Relaxed structures: HfO2

Biaxial strain was applied to HfO2 in the (001) plane. Positive strain is tensile. The atoms and the rest of the lattice relaxed, so that the only stress is the imposed one.

HfO2 (P21/c), -2% biaxial strain in the (001) plane, relaxed in PBE (Quantum ESPRESSO):
{"group": "P2_1/c", "cell": {"a": 5.061, "b": 5.104, "c": 5.437, "beta": 98.87}, "sites": [["Hf", "4e", 0.2759, 0.0408, 0.2086], ["O", "4e", 0.0632, 0.184, 0.8609], ["O", "4e", 0.4459, 0.7438, 0.9738]]}

HfO2 (P21/c), -1% biaxial strain in the (001) plane, relaxed in PBE (Quantum ESPRESSO):
{"group": "P2_1/c", "cell": {"a": 5.112, "b": 5.156, "c": 5.39, "beta": 99.26}, "sites": [["Hf", "4e", 0.2759, 0.0415, 0.2081], ["O", "4e", 0.0658, 0.1768, 0.854], ["O", "4e", 0.4474, 0.7432, 0.976]]}

HfO2 (P21/c), +1% biaxial strain in the (001) plane, relaxed in PBE (Quantum ESPRESSO) (doubtful):
{"group": "P2_1/c", "cell": {"a": 5.215, "b": 5.26, "c": 5.306, "beta": 100.05}, "sites": [["Hf", "4e", 0.2751, 0.0427, 0.2073], ["O", "4e", 0.068, 0.1678, 0.8445], ["O", "4e", 0.4513, 0.7427, 0.9785]]}

HfO2 (P21/c), +2% biaxial strain in the (001) plane, relaxed in PBE (Quantum ESPRESSO) (doubtful):
{"group": "P2_1/c", "cell": {"a": 5.267, "b": 5.313, "c": 5.271, "beta": 100.48}, "sites": [["Hf", "4e", 0.2746, 0.0435, 0.207], ["O", "4e", 0.0681, 0.1649, 0.8412], ["O", "4e", 0.4536, 0.7426, 0.9789]]}

HfO2 (P21/c), +2% biaxial strain in the (001) plane, other dimensions held, relaxed in PBE (Quantum ESPRESSO):
{"group": "P2_1/c", "cell": {"a": 5.267, "b": 5.313, "c": 5.349, "beta": 99.84}, "sites": [["Hf", "4e", 0.2739, 0.0442, 0.2079], ["O", "4e", 0.0661, 0.1716, 0.8492], ["O", "4e", 0.4547, 0.7426, 0.9746]]}
